Relaxed structures: IrGaAl4

Films of IrGaAl4 with (010) faces were cut to different thicknesses. Each has the bulk's composition, and bare surfaces. Indices refer to the conventional cell of the ordered crystal (Fddd). On the cubic axes of the simpler crystal in which Ga and Ir aren't told apart, (010) is of the type {110}. The in-plane lattice was held at the bulk's, and all atoms relaxed.

IrGaAl4 (I41/amd), relaxed in PBEsol:
{"group": "I4_1/amd", "origin": 2, "cell": {"a": 5.947, "c": 11.808}, "sites": [["Al", "16f", 0.2336, 0, 0], ["Ga", "4b", 0, 0.25, 0.375], ["Ir", "4a", 0, 0.25, 0.875]]}

The (010) surface of IrGaAl4 (I41/amd), 4.2 Å film, relaxed in r2SCAN:
12
Lattice="7.2534 0.007 0 -2.3694 6.8555 0 0 0 15.2424" pbc="T T F"
Ga 2.442 3.431 6.323
Al 2.279 0.893 6.702
Al -0.046 2.513 6.664
Al 4.93 4.35 6.664
Al 2.605 5.97 6.702
Ir 0 0 6.782
Ir 3.627 0.004 8.461
Al 5.906 0.896 8.541
Al -1.022 5.966 8.541
Al 3.581 2.516 8.578
Al 1.303 4.346 8.578
Ga -1.185 3.428 8.919

The (010) surface of IrGaAl4 (I41/amd), 4.2 Å film, relaxed in PBEsol:
12
Lattice="7.2482 0.003 0 -2.3715 6.8493 0 0 0 15.2424" pbc="T T F"
Ga 2.438 3.426 6.22
Al 2.262 0.853 6.572
Al 2.615 5.999 6.572
Al -0.045 2.488 6.776
Al 4.922 4.364 6.776
Ir 0 0 6.894
Ir 3.624 0.002 8.349
Al 3.579 2.489 8.466
Al 1.297 4.363 8.466
Al 5.886 0.855 8.67
Al -1.01 5.998 8.67
Ga -1.186 3.425 9.023

The (010) surface of IrGaAl4 (I41/amd), 6.3 Å film, relaxed in r2SCAN:
18
Lattice="7.2534 0.007 0 -2.3694 6.8555 0 0 0 17.3501" pbc="T T F"
Ga 2.442 3.431 6.339
Al -0.051 2.489 6.501
Al 4.935 4.374 6.501
Ir 0 0 6.693
Al 2.273 0.897 6.822
Al 2.611 5.966 6.822
Ir 3.627 0.004 8.675
Al 6.067 0.839 8.674
Al 3.617 2.583 8.676
Ga -1.185 3.428 8.675
Al 1.267 4.28 8.676
Al -1.183 6.023 8.674
Al 2.339 0.99 10.528
Al 2.544 5.873 10.528
Ir 2.442 3.431 10.657
Al 0.074 2.664 10.849
Al 4.81 4.198 10.849
Ga 0 0 11.011

The (010) surface of IrGaAl4 (I41/amd), 6.3 Å film, relaxed in PBEsol:
18
Lattice="7.2482 0.003 0 -2.3715 6.8493 0 0 0 17.3501" pbc="T T F"
Ga 2.438 3.426 6.305
Al -0.06 2.479 6.503
Al 4.936 4.374 6.503
Ir 0 0 6.707
Al 2.281 0.871 6.801
Al 2.596 5.981 6.801
Ir 3.624 0.002 8.675
Al 6.065 0.829 8.695
Al 3.606 2.579 8.655
Ga -1.186 3.425 8.675
Al 1.27 4.273 8.655
Al -1.189 6.023 8.695
Al 2.363 0.986 10.549
Al 2.514 5.867 10.549
Ir 2.438 3.426 10.643
Al 0.077 2.67 10.847
Al 4.8 4.182 10.847
Ga 0 0 11.045

The (010) surface of IrGaAl4 (I41/amd), 8.4 Å film, relaxed in r2SCAN:
24
Lattice="7.2534 0.007 0 -2.3694 6.8555 0 0 0 19.4578" pbc="T T F"
Ga 2.442 3.431 6.403
Al -0.046 2.507 6.501
Al 4.93 4.356 6.501
Ir 0 0 6.705
Al 2.272 0.917 6.821
Al 2.612 5.945 6.821
Ir 3.627 0.004 8.634
Al 5.996 0.852 8.612
Al -1.112 6.011 8.612
Al 3.6 2.553 8.739
Ga -1.185 3.428 8.673
Al 1.284 4.31 8.739
Al 2.469 0.882 10.719
Al 2.415 5.98 10.719
Ga 0 0 10.785
Al 0.073 2.583 10.846
Ir 2.442 3.431 10.824
Al 4.811 4.279 10.846
Al 3.797 2.518 12.637
Al 1.087 4.345 12.637
Ir -1.185 3.428 12.753
Al 6.115 0.928 12.957
Al -1.231 5.935 12.957
Ga 3.627 0.004 13.054

The (010) surface of IrGaAl4 (I41/amd), 8.4 Å film, relaxed in PBEsol:
24
Lattice="7.2482 0.003 0 -2.3715 6.8493 0 0 0 19.4578" pbc="T T F"
Ga 2.438 3.426 6.374
Al -0.053 2.495 6.497
Al 4.93 4.357 6.497
Ir 0 0 6.714
Al 2.281 0.897 6.804
Al 2.595 5.955 6.804
Ir 3.624 0.002 8.645
Al 5.995 0.842 8.631
Al -1.118 6.01 8.631
Al 3.59 2.551 8.727
Ga -1.186 3.425 8.664
Al 1.287 4.301 8.727
Al 2.473 0.877 10.731
Al 2.404 5.975 10.731
Ga 0 0 10.793
Al 0.068 2.586 10.827
Ir 2.438 3.426 10.812
Al 4.809 4.267 10.827
Al 3.781 2.531 12.654
Ir -1.186 3.425 12.743
Al 1.096 4.322 12.654
Al 6.116 0.933 12.96
Al -1.239 5.92 12.96
Ga 3.624 0.002 13.084

The (010) surface of IrGaAl4 (I41/amd), 10.5 Å film, relaxed in r2SCAN:
30
Lattice="7.2534 0.007 0 -2.3694 6.8555 0 0 0 21.5655" pbc="T T F"
Ga 2.442 3.431 6.386
Al -0.051 2.498 6.535
Al 4.935 4.365 6.535
Ir 0 0 6.685
Al 2.272 0.904 6.805
Al 2.612 5.958 6.805
Ir 3.627 0.004 8.63
Al 6.02 0.84 8.623
Al -1.136 6.022 8.623
Al 3.605 2.566 8.712
Ga -1.185 3.428 8.725
Al 1.278 4.296 8.712
Al 2.463 0.939 10.661
Al 2.421 5.924 10.661
Ga 0 0 10.783
Ir 2.442 3.431 10.783
Al 0.08 2.634 10.905
Al 4.804 4.228 10.905
Ga 3.627 0.004 12.841
Al 6.062 0.899 12.943
Al 3.64 2.615 12.854
Ir -1.185 3.428 12.935
Al 1.244 4.247 12.854
Al -1.178 5.963 12.943
Al 0.11 2.443 14.761
Al 4.774 4.42 14.761
Ir 0 0 14.88
Al 2.376 0.77 15.03
Al 2.507 6.092 15.03
Ga 2.442 3.431 15.179

The (010) surface of IrGaAl4 (I41/amd), 10.5 Å film, relaxed in PBEsol:
30
Lattice="7.2482 0.003 0 -2.3715 6.8493 0 0 0 21.5655" pbc="T T F"
Ga 2.438 3.426 6.36
Al -0.059 2.49 6.537
Al 4.936 4.362 6.537
Ir 0 0 6.694
Al 2.277 0.89 6.793
Al 2.6 5.962 6.793
Ir 3.624 0.002 8.636
Al 6.015 0.837 8.634
Al -1.139 6.015 8.634
Al 3.596 2.566 8.704
Ga -1.186 3.425 8.728
Al 1.281 4.287 8.704
Al 2.462 0.935 10.664
Al 2.414 5.918 10.664
Ga 0 0 10.783
Ir 2.438 3.426 10.783
Al 0.076 2.633 10.901
Al 4.8 4.22 10.901
Ga 3.624 0.002 12.838
Al 6.056 0.895 12.932
Al 3.631 2.614 12.862
Ir -1.186 3.425 12.929
Al 1.246 4.238 12.862
Al -1.18 5.957 12.932
Al 0.095 2.443 14.773
Al 4.781 4.409 14.773
Ir 0 0 14.871
Al 2.372 0.76 15.029
Al 2.505 6.093 15.029
Ga 2.438 3.426 15.206
